Orthorhombic In2Ga3TiSb6 from first principles

This crystal was built from In2Ga3AlSb6 (Pmm2; itself made from InGaSb2 by substitution) by replacing Al by Ti.

How was it computed?
Structure relaxed by PBEsol in the program VASP. Relaxed separately: the machine-learned potential PET-OMat-S.

Computing times, on virtual CPUs of a shared server
Method | k-points | One run
PBEsol (VASP) | 7×2×5 | 3.6 min on 16 CPUs
PET-OMat-S | n/a | under 1 s on 1 CPU
One run is the wall time to compute the 12-atom cell from scratch, at fixed geometry with those k-points, plus any analysis of its bands, orbitals and charges, which differs between methods.

The density of states is a broadened average over interpolated bands, and can be 20% or more from the value at the Fermi level itself. The spins were started parallel, and another order may lie lower.

Where are the atoms?
{"space_group": "Pmm2 (No. 25)", "abc_angstrom": [4.423, 13.163, 6.373], "angles": [90, 90, 90], "sites": [["Ti", "1d", 0.5, 0.5, 0.491], ["Ga", "2g", 0, 0.3347, 0.0002], ["Ga", "1a", 0, 0, 0.0001], ["In", "2h", 0.5, 0.1712, 0.5015], ["Sb", "2g", 0, 0.1672, 0.2332], ["Sb", "2h", 0.5, 0.3446, 0.7634], ["Sb", "1c", 0.5, 0, 0.766], ["Sb", "1b", 0, 0.5, 0.2463]]}

What is known of its stability?
At 0 K, PET-OMat-S finds no imaginary vibration in a supercell of 48 atoms.

What does the calculation predict?
Property | PBEsol | PET-OMat-S
Formation energy (eV/atom) | −0.002 | −0.049
Spin moment per atom (μB) | 0.08 | n/a
Volume per atom (Å³) | 30.92 | 32.55
Bulk modulus (GPa) | n/a | 41
Density of states within 0.4 eV of E_F (states/eV per atom) | 0.31 | n/a

It has no band gap in PBEsol, and the states at the Fermi level are mainly Ti d.